Relaxed structures: ZnSnN2

Films of ZnSnN2 with (11-20) faces were cut to different thicknesses. Each has the bulk's composition, and bare surfaces. Indices refer to the conventional cell of the ordered crystal (R3m). On the cubic axes of the simpler crystal in which Sn and Zn aren't told apart, (11-20) is of the type {110}. The in-plane lattice was held at the bulk's, and all atoms relaxed.

The (11-20) surface of ZnSnN2 (R3m), 3.4 Å film, relaxed in PBE (VASP):
8
Lattice="5.8847 0 0 -1.9934 5.5873 0 0 0 14.7125" pbc="T T F"
N -0.949 4.746 6.414
N 3.108 2.05 6.629
Sn 2.776 0.065 6.755
Zn 4.817 2.918 6.996
Zn 5.814 0.124 7.716
Sn 1.779 2.858 7.957
N 2.111 4.844 8.083
N 0.048 1.952 8.298

The (11-20) surface of ZnSnN2 (R3m), 5.1 Å film, relaxed in PBE (VASP):
12
Lattice="5.8847 0 0 -1.9934 5.5873 0 0 0 16.425" pbc="T T F"
N -0.974 4.795 6.445
Sn 2.794 0.082 6.547
N 3.017 2.092 6.498
Zn 4.794 2.89 6.786
N 0.034 2.002 8.212
Sn 1.939 2.751 8.212
N 2.042 4.867 8.212
Zn -1.899 5.584 8.212
Zn 4.794 2.89 9.639
Sn 2.794 0.082 9.878
N 3.017 2.092 9.927
N -0.974 4.795 9.98

The (11-20) surface of ZnSnN2 (R3m), 6.8 Å film, relaxed in PBE (VASP):
16
Lattice="5.8847 0 0 -1.9934 5.5873 0 0 0 18.1375" pbc="T T F"
N -1.02 4.805 6.416
Sn 2.753 0.075 6.583
N 3.044 2.084 6.553
Zn 4.809 2.919 6.869
Zn 0.086 0.001 8.164
Sn 1.921 2.766 8.158
N 2.007 4.883 8.167
N 0.02 2.022 8.253
N -0.977 4.815 9.885
N 3.004 2.09 9.97
Zn -0.91 2.794 9.973
Sn 0.924 5.56 9.979
Zn 5.806 0.126 11.268
Sn 1.756 2.869 11.554
N 2.047 4.877 11.585
N -0.023 2.012 11.721
